Magnetic moments of Ni7PbO12 (R-3)

The starting structure is that of Mn7PbO12 (R-3), with Mn replaced by Ni.

VASP relaxed the atoms and the lattice in PBE+U, with PBE PAW potentials (O, Ni_pv, Pb_d), a 520 eV cutoff, Gaussian smearing of 0.05 eV, U = 6.2 eV on Ni d and 5×5×5 k-points along the computed cell's own vectors. r2SCAN was run once at that geometry, with no U, from the same starting spins. The spins are collinear and spin–orbit coupling is left out, so no moment has an orbital part. An atom's moment is the part within a sphere round it, so the atoms' moments needn't add up to the cell's. In a test, such moments on V to Ni lay typically 0.2 to 0.4 μB from measured ordered moments. In a test, a search of spin orders like the one below ended with antiparallel spins for three in four known antiferromagnets, and with parallel ones for seven in eight ferromagnets.

Computing times, on virtual CPUs of a shared server
Method | k-points | Work | Runs | Total CPU time
PBE+U (VASP) | 5×5×5 | 1 cell of 20 atoms, relaxed | 8 | 7.1 h
r2SCAN (VASP) | 5×5×5 | 1 cell of 20 atoms, fixed geometry | 1 | 50 min
A total includes any relaxation, mostly from another method's geometry, and further runs for band edges, spin states, other properties or references, whose cells and meshes can differ.

The PBE+U formation energy is against the pure elements, each relaxed by the same method but with no U on Ni. It includes the fitted corrections of Wang et al. (2021) that the Materials Project uses: −0.687 eV for each O and −2.541 eV for each Ni. In a test on known compounds, such values lay typically 0.05 eV per atom from measured enthalpies, and over 0.18 in one case of ten. It doesn't show whether the crystal is stable against other compounds.

The crystal is trigonal, R-3 (No. 148, hexagonal axes), with a = 10.341 Å, c = 6.338 Å. These and the sites are of the conventional cell, and the computed one has 20 atoms.

Element | Site | Position | Spin moment in PBE+U (μB) | Spin moment in r2SCAN (μB)
O | 18f | 0.0601, 0.3122, 0.0842 | −0.12 | 0.09
O | 18f | 0.1472, 0.1433, 0.2762 | −0.08 | 0.03
Ni | 9e | 0, 1/2, 0 | 1.26 | 0.92
Ni | 9d | 0, 1/2, 1/2 | 1.29 | 0.94
Ni | 3b | 0, 0, 1/2 | 1.72 | 1.54
Pb | 3a | 0, 0, 0 | 0.01 | −0.01

Property | Method and value
Net spin moment of the 20-atom cell | PBE+U gives 8.00 μB, r2SCAN gives 8.00 μB
Formation energy | PBE+U gives −0.960 eV/atom
Volume | PBE+U gives 9.78 Å³ per atom

In PBE+U the state given has parallel spins, and a gap at the computed k-points. Its spins started with sizes of 3 μB on Ni. The crystal was first relaxed from a start with parallel spins, and two other patterns of signs were then tried at that geometry. The first state is the one given. The nearest other had antiparallel spins that don't cancel, with a net moment of 2.00 μB for this cell, and lay 17 meV per atom of Ni above it. An order that wasn't tried may lie lower. The relaxation kept the symmetry of the atoms and their starting spins. Any distortions of under 0.02 Å were then averaged out.